Relaxed structures: PtPd5

In PtPd5, one Pd atom in 45 (site 2 of 3) was replaced by Fe, Ag or Cd. All runs used one cell of 54 atoms, in which the atoms and the lattice relaxed.

PtPd5 (P-6m2), relaxed in PBEsol:
{"group": "P-6m2", "cell": {"a": 2.72, "c": 13.763}, "sites": [["Pd", "1e", "2/3", "1/3", 0], ["Pd", "2g", 0, 0, 0.1659], ["Pd", "2i", "2/3", "1/3", 0.332], ["Pt", "1b", 0, 0, 0.5]]}

Fe substituting for Pd (site 2 of 3) in PtPd5 (P-6m2), 1 in 45, spin-polarized, relaxed in r2SCAN:
{"group": "P3m1", "cell": {"a": 8.234, "c": 13.831}, "sites": [["Fe", "1a", 0, 0, 0.3337], ["Pd", "1a", 0, 0, 0.0015], ["Pd", "1a", 0, 0, 0.6657], ["Pd", "1b", "1/3", "2/3", 0.0003], ["Pd", "1b", "1/3", "2/3", 0.332], ["Pd", "1b", "1/3", "2/3", 0.6681], ["Pd", "1c", "2/3", "1/3", 0.332], ["Pd", "1c", "2/3", "1/3", 0.6692], ["Pd", "1c", "2/3", "1/3", 0.9993], ["Pd", "3d", 0.1102, 0.2204, 0.1692], ["Pd", "3d", 0.1108, 0.2216, 0.834], ["Pd", "3d", 0.1109, 0.5554, 0.8342], ["Pd", "3d", 0.1112, 0.5556, 0.1665], ["Pd", "3d", 0.4443, 0.2221, 0.8343], ["Pd", "3d", 0.4449, 0.2225, 0.1656], ["Pd", "6e", 0.0002, 0.3332, 0.6677], ["Pd", "6e", 0.0003, 0.3333, 0.0005], ["Pd", "6e", 0.3292, 0.0012, 0.3317], ["Pt", "3d", 0.1107, 0.2214, 0.4962], ["Pt", "3d", 0.1113, 0.5557, 0.4993], ["Pt", "3d", 0.4451, 0.2225, 0.5004]]}

Fe substituting for Pd (site 2 of 3) in PtPd5 (P-6m2), 1 in 45, spin-polarized, relaxed in PBEsol:
{"group": "P3m1", "cell": {"a": 8.16, "c": 13.721}, "sites": [["Fe", "1a", 0, 0, 0.3324], ["Pd", "1a", 0, 0, 0.0013], ["Pd", "1a", 0, 0, 0.666], ["Pd", "1b", "1/3", "2/3", 0.0005], ["Pd", "1b", "1/3", "2/3", 0.332], ["Pd", "1b", "1/3", "2/3", 0.6679], ["Pd", "1c", "2/3", "1/3", 0.3321], ["Pd", "1c", "2/3", "1/3", 0.6688], ["Pd", "1c", "2/3", "1/3", 0.9996], ["Pd", "3d", 0.1103, 0.2206, 0.1689], ["Pd", "3d", 0.1108, 0.2216, 0.834], ["Pd", "3d", 0.1109, 0.5554, 0.8343], ["Pd", "3d", 0.111, 0.5555, 0.1666], ["Pd", "3d", 0.4443, 0.2221, 0.8343], ["Pd", "3d", 0.4448, 0.2224, 0.1658], ["Pd", "6e", 0.0002, 0.3333, 0.6676], ["Pd", "6e", 0.0003, 0.3333, 0.0006], ["Pd", "6e", 0.3296, 0.0009, 0.3317], ["Pt", "3d", 0.1106, 0.2213, 0.4966], ["Pt", "3d", 0.1111, 0.5556, 0.4994], ["Pt", "3d", 0.4448, 0.2224, 0.5001]]}

Ag substituting for Pd (site 2 of 3) in PtPd5 (P-6m2), 1 in 45, relaxed in r2SCAN:
{"group": "P3m1", "cell": {"a": 8.215, "c": 13.933}, "sites": [["Ag", "1a", 0, 0, 0.3298], ["Pd", "1a", 0, 0, 0.6673], ["Pd", "1a", 0, 0, 0.9998], ["Pd", "1b", "1/3", "2/3", 0.0003], ["Pd", "1b", "1/3", "2/3", 0.3321], ["Pd", "1b", "1/3", "2/3", 0.6678], ["Pd", "1c", "2/3", "1/3", 0.0003], ["Pd", "1c", "2/3", "1/3", 0.3324], ["Pd", "1c", "2/3", "1/3", 0.668], ["Pd", "3d", 0.1109, 0.5555, 0.1663], ["Pd", "3d", 0.1109, 0.2219, 0.8339], ["Pd", "3d", 0.1113, 0.5556, 0.8341], ["Pd", "3d", 0.112, 0.2241, 0.1647], ["Pd", "3d", 0.4445, 0.2222, 0.1661], ["Pd", "3d", 0.4447, 0.2224, 0.8342], ["Pd", "6e", 0.3336, 0.0001, 0.6684], ["Pd", "6e", 0.3336, 0.0001, 0.9997], ["Pd", "6e", 0.3337, 0.0001, 0.3322], ["Pt", "3d", 0.1109, 0.5555, 0.5], ["Pt", "3d", 0.1118, 0.2235, 0.5006], ["Pt", "3d", 0.4441, 0.222, 0.5002]]}

Ag substituting for Pd (site 2 of 3) in PtPd5 (P-6m2), 1 in 45, relaxed in PBEsol:
{"group": "P3m1", "cell": {"a": 8.167, "c": 13.763}, "sites": [["Ag", "1a", 0, 0, 0.33], ["Pd", "1a", 0, 0, 0.6676], ["Pd", "1a", 0, 0, 0.9999], ["Pd", "1b", "1/3", "2/3", 0.0003], ["Pd", "1b", "1/3", "2/3", 0.3321], ["Pd", "1b", "1/3", "2/3", 0.6679], ["Pd", "1c", "2/3", "1/3", 0.0003], ["Pd", "1c", "2/3", "1/3", 0.3322], ["Pd", "1c", "2/3", "1/3", 0.6679], ["Pd", "3d", 0.1109, 0.5555, 0.1661], ["Pd", "3d", 0.111, 0.222, 0.834], ["Pd", "3d", 0.1113, 0.5556, 0.8342], ["Pd", "3d", 0.112, 0.224, 0.1647], ["Pd", "3d", 0.4444, 0.2222, 0.166], ["Pd", "3d", 0.4447, 0.2224, 0.8342], ["Pd", "6e", 0.3335, 0.0001, 0.6684], ["Pd", "6e", 0.3336, 0.0001, 0.9997], ["Pd", "6e", 0.3338, 0, 0.3322], ["Pt", "3d", 0.111, 0.5555, 0.5], ["Pt", "3d", 0.1117, 0.2233, 0.5006], ["Pt", "3d", 0.4441, 0.2221, 0.5001]]}

Cd substituting for Pd (site 2 of 3) in PtPd5 (P-6m2), 1 in 45, relaxed in r2SCAN:
{"group": "P3m1", "cell": {"a": 8.221, "c": 13.938}, "sites": [["Cd", "1a", 0, 0, 0.329], ["Pd", "1a", 0, 0, 0.6673], ["Pd", "1a", 0, 0, 0.9997], ["Pd", "1b", "1/3", "2/3", 0.0003], ["Pd", "1b", "1/3", "2/3", 0.3322], ["Pd", "1b", "1/3", "2/3", 0.668], ["Pd", "1c", "2/3", "1/3", 0.0003], ["Pd", "1c", "2/3", "1/3", 0.3325], ["Pd", "1c", "2/3", "1/3", 0.6682], ["Pd", "3d", 0.1109, 0.2218, 0.8339], ["Pd", "3d", 0.1109, 0.5555, 0.1662], ["Pd", "3d", 0.1112, 0.5556, 0.8342], ["Pd", "3d", 0.1124, 0.2247, 0.1643], ["Pd", "3d", 0.4445, 0.2223, 0.166], ["Pd", "3d", 0.4448, 0.2224, 0.8342], ["Pd", "6e", 0.3337, 0.0002, 0.6687], ["Pd", "6e", 0.3337, 0.0002, 0.9995], ["Pd", "6e", 0.3338, 0.0003, 0.3322], ["Pt", "3d", 0.1109, 0.5555, 0.5001], ["Pt", "3d", 0.1121, 0.2243, 0.5008], ["Pt", "3d", 0.4441, 0.2221, 0.5003]]}
